Relaxed structures: KLiSe

In KLiSe, every K atom was replaced by Rb or Cs. Each began in the structure of KLiSe, and the atoms and the lattice relaxed within its symmetry.

KLiSe (P4/nmm), relaxed in rev-vdW-DF2 (VASP):
{"group": "P4/nmm", "origin": 2, "cell": {"a": 4.484, "c": 7.218}, "sites": [["K", "2c", 0.25, 0.25, 0.3406], ["Li", "2a", 0.25, 0.75, 0], ["Se", "2c", 0.25, 0.25, 0.8058]]}

KLiSe (P4/nmm), relaxed in rSCAN (GPAW):
{"group": "P4/nmm", "origin": 2, "cell": {"a": 4.496, "c": 7.223}, "sites": [["K", "2c", 0.25, 0.25, 0.3389], ["Li", "2a", 0.25, 0.75, 0], ["Se", "2c", 0.25, 0.25, 0.8065]]}

KLiSe (P4/nmm), relaxed in LDA (SIESTA):
{"group": "P4/nmm", "origin": 2, "cell": {"a": 4.386, "c": 7.032}, "sites": [["K", "2c", 0.25, 0.25, 0.3388], ["Li", "2a", 0.25, 0.75, 0], ["Se", "2c", 0.25, 0.25, 0.8044]]}

RbLiSe (P4/nmm), relaxed in PBEsol (GPAW):
{"group": "P4/nmm", "origin": 2, "cell": {"a": 4.57, "c": 7.444}, "sites": [["Li", "2a", 0.25, 0.75, 0], ["Rb", "2c", 0.25, 0.25, 0.3389], ["Se", "2c", 0.25, 0.25, 0.8175]]}

RbLiSe (P4/nmm), relaxed in rev-vdW-DF2 (VASP):
{"group": "P4/nmm", "origin": 2, "cell": {"a": 4.588, "c": 7.471}, "sites": [["Li", "2a", 0.25, 0.75, 0], ["Rb", "2c", 0.25, 0.25, 0.3415], ["Se", "2c", 0.25, 0.25, 0.8177]]}

RbLiSe (P4/nmm), relaxed in rSCAN (GPAW):
{"group": "P4/nmm", "origin": 2, "cell": {"a": 4.612, "c": 7.507}, "sites": [["Li", "2a", 0.25, 0.75, 0], ["Rb", "2c", 0.25, 0.25, 0.3395], ["Se", "2c", 0.25, 0.25, 0.8189]]}

RbLiSe (P4/nmm), relaxed in LDA (SIESTA):
{"group": "P4/nmm", "origin": 2, "cell": {"a": 4.5, "c": 7.27}, "sites": [["Li", "2a", 0.25, 0.75, 0], ["Rb", "2c", 0.25, 0.25, 0.3393], ["Se", "2c", 0.25, 0.25, 0.8169]]}

CsLiSe (P4/nmm), relaxed in rev-vdW-DF2 (VASP):
{"group": "P4/nmm", "origin": 2, "cell": {"a": 4.659, "c": 7.893}, "sites": [["Cs", "2c", 0.25, 0.25, 0.3446], ["Li", "2a", 0.25, 0.75, 0], ["Se", "2c", 0.25, 0.25, 0.8318]]}

CsLiSe (P4/nmm), relaxed in rSCAN (GPAW):
{"group": "P4/nmm", "origin": 2, "cell": {"a": 4.694, "c": 7.971}, "sites": [["Cs", "2c", 0.25, 0.25, 0.3418], ["Li", "2a", 0.25, 0.75, 0], ["Se", "2c", 0.25, 0.25, 0.8336]]}

CsLiSe (P4/nmm), relaxed in LDA (SIESTA):
{"group": "P4/nmm", "origin": 2, "cell": {"a": 4.562, "c": 7.667}, "sites": [["Cs", "2c", 0.25, 0.25, 0.3434], ["Li", "2a", 0.25, 0.75, 0], ["Se", "2c", 0.25, 0.25, 0.8305]]}

RbLiSe (P4/nmm), held on the lattice of KLiSe, relaxed in PBEsol (GPAW):
{"group": "P4/nmm", "origin": 2, "cell": {"a": 4.458, "c": 7.187}, "sites": [["Li", "2a", 0.25, 0.75, 0], ["Rb", "2c", 0.25, 0.25, 0.3438], ["Se", "2c", 0.25, 0.25, 0.8156]]}

RbLiSe (P4/nmm), held on the lattice of KLiSe, relaxed in rev-vdW-DF2 (VASP):
{"group": "P4/nmm", "origin": 2, "cell": {"a": 4.484, "c": 7.219}, "sites": [["Li", "2a", 0.25, 0.75, 0], ["Rb", "2c", 0.25, 0.25, 0.3453], ["Se", "2c", 0.25, 0.25, 0.8166]]}

RbLiSe (P4/nmm), held on the lattice of KLiSe, relaxed in rSCAN (GPAW):
{"group": "P4/nmm", "origin": 2, "cell": {"a": 4.496, "c": 7.223}, "sites": [["Li", "2a", 0.25, 0.75, 0], ["Rb", "2c", 0.25, 0.25, 0.3444], ["Se", "2c", 0.25, 0.25, 0.8174]]}

RbLiSe (P4/nmm), held on the lattice of KLiSe, relaxed in LDA (SIESTA):
{"group": "P4/nmm", "origin": 2, "cell": {"a": 4.386, "c": 7.032}, "sites": [["Li", "2a", 0.25, 0.75, 0], ["Rb", "2c", 0.25, 0.25, 0.3445], ["Se", "2c", 0.25, 0.25, 0.8161]]}
